Relaxed structures: AgSnSe2

One point defect at a time was put into AgSnSe2: Se vacancy; Sn vacancy; Se-on-Sn antisite. The perfect cell has 28 atoms. Its lattice was held, and the atoms relaxed.

A neutral Se vacancy in AgSnSe2 (R-3m), 28-atom cell, relaxed in PBE (VASP):
{"group": "R3", "cell": {"a": 10.755, "c": 19.781}, "sites": [["Ag", "3a", 0, 0, 0.2859], ["Ag", "9b", 0.0458, 0.8119, 0.9512], ["Ag", "9b", 0.1412, 0.421, 0.2866], ["Se", "3a", 0, 0, 0.0336], ["Se", "9b", 0.0424, 0.8095, 0.6981], ["Se", "9b", 0.0465, 0.8083, 0.2054], ["Se", "9b", 0.1353, 0.4214, 0.5428], ["Se", "9b", 0.1473, 0.4256, 0.0318], ["Sn", "3a", 0, 0, 0.7867], ["Sn", "9b", 0.0528, 0.8044, 0.4491], ["Sn", "9b", 0.1381, 0.432, 0.7867]]}

A neutral Sn vacancy in AgSnSe2 (R-3m), 28-atom cell, relaxed in PBE (VASP):
{"group": "R-3", "cell": {"a": 10.755, "c": 19.781}, "sites": [["Ag", "3a", 0, 0, 0], ["Ag", "18f", 0.0475, 0.8113, 0.6656], ["Se", "6c", 0, 0, 0.2511], ["Se", "18f", 0.0433, 0.8117, 0.9149], ["Se", "18f", 0.0434, 0.7928, 0.4114], ["Sn", "18f", 0.0531, 0.8077, 0.1681]]}

A neutral Se-on-Sn antisite in AgSnSe2 (R-3m), 28-atom cell, relaxed in PBE (VASP):
{"group": "P-1", "cell": {"a": 9.057, "b": 9.057, "c": 9.057, "alpha": 72.84, "beta": 72.84, "gamma": 72.84}, "sites": [["Ag", "1e", 0.5, 0.5, 0], ["Ag", "2i", 0.0707, 0.7884, 0.1371], ["Ag", "2i", 0.2137, 0.36, 0.4292], ["Ag", "2i", 0.3623, 0.9295, 0.7121], ["Se", "1b", 0, 0, 0.5], ["Se", "2i", 0.0348, 0.9013, 0.8091], ["Se", "2i", 0.1075, 0.6667, 0.4613], ["Se", "2i", 0.1814, 0.47, 0.1099], ["Se", "2i", 0.2435, 0.2459, 0.751], ["Se", "2i", 0.3075, 0.0405, 0.4046], ["Se", "2i", 0.3857, 0.8219, 0.0286], ["Se", "2i", 0.465, 0.6119, 0.6821], ["Sn", "2i", 0.1421, 0.5718, 0.7835], ["Sn", "2i", 0.2853, 0.1432, 0.0728], ["Sn", "2i", 0.4253, 0.7139, 0.3574]]}
